Computed properties of W4S5Te3 (Pm)

This crystal was built from Mo4S5Se3 (Pm; itself made from MoS2 by substitution) by replacing Se by Te, then replacing Mo by W.

The geometry is from PBE+D3(BJ) (VASP, 450 eV cutoff) under symmetry constraints. Single-point runs followed with the hybrid HSE06@PBE (GPAW) and LDA (GPAW).

Computing times, on virtual CPUs of a shared server
Method | k-points | One run
PBE+D3(BJ) (VASP) | 6×10×3 | not given
LDA (GPAW) | 6×10×3 | 2.7 min on 8 CPUs
r2SCAN+rVV10 (VASP) | 6×10×3 | not given
HSE06@PBE (GPAW) | 3×6×2 | 5.6 min on 4 CPUs
One run is the wall time to compute the 12-atom cell from scratch, at fixed geometry with those k-points, plus any analysis of its bands, orbitals and charges, which differs between methods.

The HSE06@PBE k-mesh misses a band edge, which was reached by a step of 0.12 eV along the PBE+D3(BJ) bands. Spin-orbit coupling is left out of the properties listed below, though the crystal holds Te and W. The formation energy's elemental references include the S8 molecule.

Band gap (eV): PBE+D3(BJ) gives 0.39, HSE06@PBE gives 0.82, LDA gives 0.31
Formation energy (eV/atom): PBE+D3(BJ) gives −0.559
Volume per atom (Å³): PBE+D3(BJ) gives 19.97
Harmonic-mean hole mass (m_e): PBE+D3(BJ) gives 0.76

In PBE+D3(BJ) the gap is indirect; the valence edge is mainly W d and S p; the conduction edge is mainly W d.

The crystal is monoclinic (Pm). Its primitive cell in extended XYZ format, in Å:
12
Lattice="0 5.6636 -0.0021 -3.2794 0 0 0 0.0238 12.9026" pbc="T T T"
S -1.64 0.965 8.356
S -1.64 0.98 11.453
S 0 1.891 1.419
S 0 3.791 11.387
S -1.64 4.716 1.422
Te 0 1.878 4.876
Te 0 3.796 7.98
Te -1.64 4.731 4.86
W -1.64 0.95 2.92
W 0 1.87 9.894
W 0 3.773 2.93
W -1.64 4.784 9.905